Relaxed structures: LaAu4Ga3

In LaAu4Ga3, every Ga atom was replaced by Al, In or Pb. Each began in the structure of LaAu4Ga3, and the atoms and the lattice relaxed within its symmetry.

LaAu4Ga3 (P4/mmm), relaxed in PBEsol (our DFT code):
{"group": "P4/mmm", "cell": {"a": 4.445, "c": 7.938}, "sites": [["Au", "4i", 0, 0.5, 0.3177], ["Ga", "1b", 0, 0, 0.5], ["Ga", "2h", 0.5, 0.5, 0.1558], ["La", "1a", 0, 0, 0]]}

LaAu4Ga3 (P4/mmm), relaxed in HSE06 (our DFT code):
{"group": "P4/mmm", "cell": {"a": 4.478, "c": 8.064}, "sites": [["Au", "4i", 0, 0.5, 0.3174], ["Ga", "1b", 0, 0, 0.5], ["Ga", "2h", 0.5, 0.5, 0.1543], ["La", "1a", 0, 0, 0]]}

LaAu4Ga3 (P4/mmm), relaxed in HISS (our DFT code):
{"group": "P4/mmm", "cell": {"a": 4.461, "c": 8.061}, "sites": [["Au", "4i", 0, 0.5, 0.3178], ["Ga", "1b", 0, 0, 0.5], ["Ga", "2h", 0.5, 0.5, 0.154], ["La", "1a", 0, 0, 0]]}

LaAu4Al3 (P4/mmm), relaxed in PBEsol (our DFT code):
{"group": "P4/mmm", "cell": {"a": 4.413, "c": 8.053}, "sites": [["Al", "1b", 0, 0, 0.5], ["Al", "2h", 0.5, 0.5, 0.1615], ["Au", "4i", 0, 0.5, 0.3212], ["La", "1a", 0, 0, 0]]}

LaAu4Al3 (P4/mmm), relaxed in TM (VASP):
{"group": "P4/mmm", "cell": {"a": 4.39, "c": 8.121}, "sites": [["Al", "1b", 0, 0, 0.5], ["Al", "2h", 0.5, 0.5, 0.1592], ["Au", "4i", 0, 0.5, 0.3223], ["La", "1a", 0, 0, 0]]}

LaAu4Al3 (P4/mmm), relaxed in HSE06 (our DFT code):
{"group": "P4/mmm", "cell": {"a": 4.44, "c": 8.134}, "sites": [["Al", "1b", 0, 0, 0.5], ["Al", "2h", 0.5, 0.5, 0.161], ["Au", "4i", 0, 0.5, 0.3213], ["La", "1a", 0, 0, 0]]}

LaAu4Al3 (P4/mmm), relaxed in HISS (our DFT code):
{"group": "P4/mmm", "cell": {"a": 4.43, "c": 8.141}, "sites": [["Al", "1b", 0, 0, 0.5], ["Al", "2h", 0.5, 0.5, 0.1613], ["Au", "4i", 0, 0.5, 0.3217], ["La", "1a", 0, 0, 0]]}

LaAu4In3 (P4/mmm), unstable to distortion according to a learned potential, relaxed in PBEsol (our DFT code):
{"group": "P4/mmm", "cell": {"a": 4.767, "c": 8.093}, "sites": [["Au", "4i", 0, 0.5, 0.32], ["In", "1b", 0, 0, 0.5], ["In", "2h", 0.5, 0.5, 0.1677], ["La", "1a", 0, 0, 0]]}

LaAu4In3 (P4/mmm), unstable to distortion according to a learned potential, relaxed in TM (VASP):
{"group": "P4/mmm", "cell": {"a": 4.72, "c": 8.267}, "sites": [["Au", "4i", 0, 0.5, 0.3221], ["In", "1b", 0, 0, 0.5], ["In", "2h", 0.5, 0.5, 0.1645], ["La", "1a", 0, 0, 0]]}

LaAu4In3 (P4/mmm), unstable to distortion according to a learned potential, relaxed in HSE06 (our DFT code):
{"group": "P4/mmm", "cell": {"a": 4.808, "c": 8.213}, "sites": [["Au", "4i", 0, 0.5, 0.3189], ["In", "1b", 0, 0, 0.5], ["In", "2h", 0.5, 0.5, 0.167], ["La", "1a", 0, 0, 0]]}

LaAu4In3 (P4/mmm), unstable to distortion according to a learned potential, relaxed in HISS (our DFT code):
{"group": "P4/mmm", "cell": {"a": 4.765, "c": 8.291}, "sites": [["Au", "4i", 0, 0.5, 0.3195], ["In", "1b", 0, 0, 0.5], ["In", "2h", 0.5, 0.5, 0.1647], ["La", "1a", 0, 0, 0]]}

LaAu4Pb3 (P4/mmm), unstable to distortion according to a learned potential, relaxed in PBEsol (our DFT code):
{"group": "P4/mmm", "cell": {"a": 5.572, "c": 6.393}, "sites": [["Au", "4i", 0, 0.5, 0.2433], ["La", "1a", 0, 0, 0], ["Pb", "1b", 0, 0, 0.5], ["Pb", "2h", 0.5, 0.5, 0.2536]]}

LaAu4Pb3 (P4/mmm), unstable to distortion according to a learned potential, relaxed in TM (VASP):
{"group": "P4/mmm", "cell": {"a": 5.586, "c": 6.389}, "sites": [["Au", "4i", 0, 0.5, 0.2501], ["La", "1a", 0, 0, 0], ["Pb", "1b", 0, 0, 0.5], ["Pb", "2h", 0.5, 0.5, 0.2521]]}

LaAu4Pb3 (P4/mmm), unstable to distortion according to a learned potential, relaxed in HSE06 (our DFT code):
{"group": "P4/mmm", "cell": {"a": 5.609, "c": 6.567}, "sites": [["Au", "4i", 0, 0.5, 0.2403], ["La", "1a", 0, 0, 0], ["Pb", "1b", 0, 0, 0.5], ["Pb", "2h", 0.5, 0.5, 0.2576]]}

LaAu4Pb3 (P4/mmm), unstable to distortion according to a learned potential, relaxed in HISS (our DFT code):
{"group": "P4/mmm", "cell": {"a": 5.597, "c": 6.55}, "sites": [["Au", "4i", 0, 0.5, 0.2468], ["La", "1a", 0, 0, 0], ["Pb", "1b", 0, 0, 0.5], ["Pb", "2h", 0.5, 0.5, 0.2561]]}

LaAu4Al3 (P4/mmm), held on the lattice of LaAu4Ga3, relaxed in r2SCAN (our DFT code):
{"group": "P4/mmm", "cell": {"a": 4.497, "c": 7.961}, "sites": [["Al", "1b", 0, 0, 0.5], ["Al", "2h", 0.5, 0.5, 0.1647], ["Au", "4i", 0, 0.5, 0.3197], ["La", "1a", 0, 0, 0]]}

LaAu4Al3 (P4/mmm), held on the lattice of LaAu4Ga3, relaxed in PBEsol (our DFT code):
{"group": "P4/mmm", "cell": {"a": 4.445, "c": 7.939}, "sites": [["Al", "1b", 0, 0, 0.5], ["Al", "2h", 0.5, 0.5, 0.1629], ["Au", "4i", 0, 0.5, 0.3202], ["La", "1a", 0, 0, 0]]}

LaAu4Al3 (P4/mmm), held on the lattice of LaAu4Ga3, relaxed in TM (VASP):
{"group": "P4/mmm", "cell": {"a": 4.415, "c": 8.045}, "sites": [["Al", "1b", 0, 0, 0.5], ["Al", "2h", 0.5, 0.5, 0.1603], ["Au", "4i", 0, 0.5, 0.3218], ["La", "1a", 0, 0, 0]]}

LaAu4Al3 (P4/mmm), held on the lattice of LaAu4Ga3, relaxed in HSE06 (our DFT code):
{"group": "P4/mmm", "cell": {"a": 4.478, "c": 8.065}, "sites": [["Al", "1b", 0, 0, 0.5], ["Al", "2h", 0.5, 0.5, 0.1621], ["Au", "4i", 0, 0.5, 0.3206], ["La", "1a", 0, 0, 0]]}

LaAu4Al3 (P4/mmm), held on the lattice of LaAu4Ga3, relaxed in HISS (our DFT code):
{"group": "P4/mmm", "cell": {"a": 4.46, "c": 8.065}, "sites": [["Al", "1b", 0, 0, 0.5], ["Al", "2h", 0.5, 0.5, 0.1622], ["Au", "4i", 0, 0.5, 0.3211], ["La", "1a", 0, 0, 0]]}
